Monoclinic Sc4SiGeSe2 from first principles

This crystal was built from Sc2GeS (R-3m) by making a 1 + 1 superlattice of Ge and Sn (11-20) planes ({110} on the underlying cubic axes), then replacing Sn by Si, then replacing S by Se.

How was it computed?
VASP relaxed the cell in r2SCAN, with PBE PAW potentials (Si, Sc_sv, Ge_d, Se), a 500 eV cutoff, Gaussian smearing of 0.1 eV. A copy was also relaxed with PBEsol (GPAW) and the machine-learned potential MACE-MPA-0.

Computing times, on virtual CPUs of a shared AMD EPYC server
Method | k-points | One run
r2SCAN (VASP) | 6×10×6 | not given
PBEsol (GPAW) | 6×10×6 | 14 min on 8 CPUs
MACE-MPA-0 | n/a | under 1 s on 1 CPU
One run is the wall time to compute the 8-atom cell from scratch, at fixed geometry with those k-points, plus any analysis of its bands, orbitals and charges, which differs between methods.

The density of states is a broadened average over interpolated bands, and can be 20% or more from the value at the Fermi level itself.

Where are the atoms?
data_Sc4SiGeSe2
_symmetry_space_group_name_H-M 'P2/m'
_symmetry_Int_Tables_number 10
_cell_length_a 6.689
_cell_length_b 3.866
_cell_length_c 6.821
_cell_angle_alpha 90
_cell_angle_beta 109.11
_cell_angle_gamma 90
loop_
_atom_site_label
_atom_site_fract_x
_atom_site_fract_y
_atom_site_fract_z
Se1 0.5 0 0.5
Se2 0 0.5 0.5
Sc1 0.7463 0 0.2362
Sc2 0.2444 0.5 0.236
Si1 0 0 0
Ge1 0.5 0.5 0

What does the calculation predict?
Property | Method and value
Formation energy (eV/atom) | r2SCAN gives −1.385, PBEsol gives −1.265, MACE-MPA-0 gives −1.214
Volume per atom (Å³) | r2SCAN gives 20.84, PBEsol gives 19.90, MACE-MPA-0 gives 20.68
Bulk modulus (GPa) | MACE-MPA-0 gives 68
Density of states at E_F (states/eV per atom) | r2SCAN gives 0.17, PBEsol gives 0.25

It has no band gap in r2SCAN, and the states at the Fermi level are mainly Sc d.

What is known of its stability?
At 0 K, MACE-MPA-0 finds no imaginary vibration in a supercell of 64 atoms.